Relaxed structures: Sn2TiSe5Te

In Sn2TiSe5Te, every Ti atom was replaced by V or Zr. Each began in the structure of Sn2TiSe5Te, and the atoms and the lattice relaxed within its symmetry.

Sn2TiSe5Te (P3m1), relaxed in r2SCAN+rVV10 (VASP):
{"group": "P3m1", "cell": {"a": 3.785, "c": 18.885}, "sites": [["Se", "1b", "1/3", "2/3", 0.429], ["Se", "1b", "1/3", "2/3", 0.7406], ["Se", "1c", "2/3", "1/3", 0.26], ["Se", "1c", "2/3", "1/3", 0.5896], ["Se", "1c", "2/3", "1/3", 0.9004], ["Sn", "1a", 0, 0, 0.3449], ["Sn", "1a", 0, 0, 0.9845], ["Te", "1b", "1/3", "2/3", 0.086], ["Ti", "1a", 0, 0, 0.665]]}

Sn2TiSe5Te (P3m1), relaxed in rev-vdW-DF2 (VASP):
{"group": "P3m1", "cell": {"a": 3.79, "c": 18.602}, "sites": [["Se", "1b", "1/3", "2/3", 0.4321], ["Se", "1b", "1/3", "2/3", 0.7423], ["Se", "1c", "2/3", "1/3", 0.2567], ["Se", "1c", "2/3", "1/3", 0.5879], ["Se", "1c", "2/3", "1/3", 0.897], ["Sn", "1a", 0, 0, 0.345], ["Sn", "1a", 0, 0, 0.984], ["Te", "1b", "1/3", "2/3", 0.09], ["Ti", "1a", 0, 0, 0.6649]]}

Sn2VSe5Te (P3m1), spin-polarized, unstable to distortion according to a learned potential, relaxed in rev-vdW-DF2 (VASP):
{"group": "P3m1", "cell": {"a": 3.784, "c": 18.144}, "sites": [["Se", "1b", "1/3", "2/3", 0.4388], ["Se", "1b", "1/3", "2/3", 0.7403], ["Se", "1c", "2/3", "1/3", 0.2585], ["Se", "1c", "2/3", "1/3", 0.5903], ["Se", "1c", "2/3", "1/3", 0.8899], ["Sn", "1a", 0, 0, 0.3492], ["Sn", "1a", 0, 0, 0.9793], ["Te", "1b", "1/3", "2/3", 0.0887], ["V", "1a", 0, 0, 0.665]]}

Sn2ZrSe5Te (P3m1), relaxed in r2SCAN+rVV10 (VASP):
{"group": "P3m1", "cell": {"a": 3.853, "c": 19.035}, "sites": [["Se", "1b", "1/3", "2/3", 0.4237], ["Se", "1b", "1/3", "2/3", 0.7461], ["Se", "1c", "2/3", "1/3", 0.2584], ["Se", "1c", "2/3", "1/3", 0.584], ["Se", "1c", "2/3", "1/3", 0.9059], ["Sn", "1a", 0, 0, 0.3413], ["Sn", "1a", 0, 0, 0.9885], ["Te", "1b", "1/3", "2/3", 0.087], ["Zr", "1a", 0, 0, 0.665]]}

Sn2ZrSe5Te (P3m1), relaxed in rev-vdW-DF2 (VASP):
{"group": "P3m1", "cell": {"a": 3.855, "c": 18.813}, "sites": [["Se", "1b", "1/3", "2/3", 0.426], ["Se", "1b", "1/3", "2/3", 0.7478], ["Se", "1c", "2/3", "1/3", 0.2549], ["Se", "1c", "2/3", "1/3", 0.5823], ["Se", "1c", "2/3", "1/3", 0.9034], ["Sn", "1a", 0, 0, 0.341], ["Sn", "1a", 0, 0, 0.9885], ["Te", "1b", "1/3", "2/3", 0.0912], ["Zr", "1a", 0, 0, 0.6649]]}

Sn2ZrSe5Te (P3m1), held on the lattice of Sn2TiSe5Te, relaxed in r2SCAN+rVV10 (VASP):
{"group": "P3m1", "cell": {"a": 3.784, "c": 18.887}, "sites": [["Se", "1b", "1/3", "2/3", 0.4254], ["Se", "1b", "1/3", "2/3", 0.7483], ["Se", "1c", "2/3", "1/3", 0.2567], ["Se", "1c", "2/3", "1/3", 0.5819], ["Se", "1c", "2/3", "1/3", 0.9042], ["Sn", "1a", 0, 0, 0.3415], ["Sn", "1a", 0, 0, 0.9881], ["Te", "1b", "1/3", "2/3", 0.0889], ["Zr", "1a", 0, 0, 0.665]]}

Sn2ZrSe5Te (P3m1), held on the lattice of Sn2TiSe5Te, relaxed in rev-vdW-DF2 (VASP):
{"group": "P3m1", "cell": {"a": 3.79, "c": 18.601}, "sites": [["Se", "1b", "1/3", "2/3", 0.4278], ["Se", "1b", "1/3", "2/3", 0.7501], ["Se", "1c", "2/3", "1/3", 0.2528], ["Se", "1c", "2/3", "1/3", 0.58], ["Se", "1c", "2/3", "1/3", 0.9014], ["Sn", "1a", 0, 0, 0.341], ["Sn", "1a", 0, 0, 0.9882], ["Te", "1b", "1/3", "2/3", 0.0937], ["Zr", "1a", 0, 0, 0.6649]]}
